Relaxed structures: AlAs

Biaxial strain was applied to AlAs in the (10-10) plane. Positive strain is tensile. The atoms and the rest of the lattice relaxed, so that the only stress is the imposed one.

AlAs (P63mc), +1.2% biaxial strain in the (10-10) plane, relaxed in PBEsol (Quantum ESPRESSO):
{"group": "Cmc2_1", "cell": {"a": 4.057, "b": 6.884, "c": 6.668}, "sites": [["Al", "4a", 0, 0.3339, 0.4985], ["As", "4a", 0, 0.3305, 0.1255]]}

AlAs (P63mc), +2.4% biaxial strain in the (10-10) plane, relaxed in PBEsol (Quantum ESPRESSO):
{"group": "Cmc2_1", "cell": {"a": 4.105, "b": 6.833, "c": 6.747}, "sites": [["Al", "4a", 0, 0.3342, 0.002], ["As", "4a", 0, 0.3279, 0.374]]}

AlAs (P63mc), +3.6% biaxial strain in the (10-10) plane, relaxed in PBEsol (Quantum ESPRESSO):
{"group": "Cmc2_1", "cell": {"a": 4.153, "b": 6.785, "c": 6.826}, "sites": [["Al", "4a", 0, 0.3344, 0.4975], ["As", "4a", 0, 0.3257, 0.1265]]}

AlAs (P63mc), +3.6% biaxial strain in the (10-10) plane, other dimensions held, relaxed in PBEsol (Quantum ESPRESSO):
{"group": "Cmc2_1", "cell": {"a": 4.153, "b": 6.943, "c": 6.826}, "sites": [["Al", "4a", 0, 0.334, 0.4984], ["As", "4a", 0, 0.3291, 0.1256]]}
